Crystal record: Cu3Ir4Sn2 (P-3m1)

Cu3Ir4Sn2 was modelled from Fe3Co4Ge2 (P-3m1) by replacing Fe by Cu, then replacing Co by Ir, then replacing Ge by Sn.

How was it computed?
The geometry is from r2SCAN (500 eV cutoff) under symmetry constraints. Values from the hybrid HSE06, PBEsol and the machine-learned potential MACE-MPA-0 follow a separate relaxation.

Computing times, on virtual CPUs of a shared Intel Xeon server
Method | k-points | One run
r2SCAN | 9×9×4 | 92 s on 1 CPU
PBEsol | 9×9×4 | 60 s on 1 CPU
r2SCAN+SOC | 9×9×4 | 2.4 min on 2 CPUs
HSE06 | 9×9×4 | 2.2 min on 8 CPUs
HISS | 9×9×4 | 2 min on 8 CPUs
MACE-MPA-0 | n/a | under 1 s on 1 CPU
One run is the wall time to compute the 9-atom cell from scratch, at fixed geometry with those k-points, plus any analysis of its bands, orbitals and charges, which differs between methods.

HSE06 tends to make a metal's bands too wide and its moments too large, so a GGA is often nearer to measurement. The density of states is a broadened average over interpolated bands, and can be 20% or more from the value at the Fermi level itself.

Where are the atoms?
data_Cu3Ir4Sn2
_symmetry_space_group_name_H-M 'P-3m1'
_symmetry_Int_Tables_number 164
_cell_length_a 4.326
_cell_length_b 4.326
_cell_length_c 8.142
_cell_angle_alpha 90
_cell_angle_beta 90
_cell_angle_gamma 120
loop_
_atom_site_label
_atom_site_fract_x
_atom_site_fract_y
_atom_site_fract_z
Cu1 0 0 0
Cu2 0.3333 0.6667 0.4578
Ir1 0 0 0.3359
Ir2 0.3333 0.6667 0.1047
Sn1 0.6667 0.3333 0.2239

What is known of its stability?
At 0 K, r2SCAN finds no imaginary vibration at the zone centre, though MACE-MPA-0 finds almost no stiffness against one strain. In r2SCAN it is unstable against its elements.

What does the calculation predict?
Property | r2SCAN | HSE06 | PBEsol | MACE-MPA-0
Formation energy (eV/atom) | 0.053 | −0.031 | 0.066 | 0.045
Volume per atom (Å³) | 14.66 | 14.62 | 14.50 | 14.94
Bulk modulus (GPa) | n/a | n/a | 223 | n/a
Density of states at E_F (states/eV per atom) | 0.55 | 0.41 | 0.58 | n/a
Shear modulus (GPa) | n/a | n/a | 39 | n/a
Debye temperature from elasticity (K) | n/a | n/a | 222 | n/a

It has no band gap in r2SCAN, and the states at the Fermi level are mainly Ir d. It has none in HSE06 or HISS either.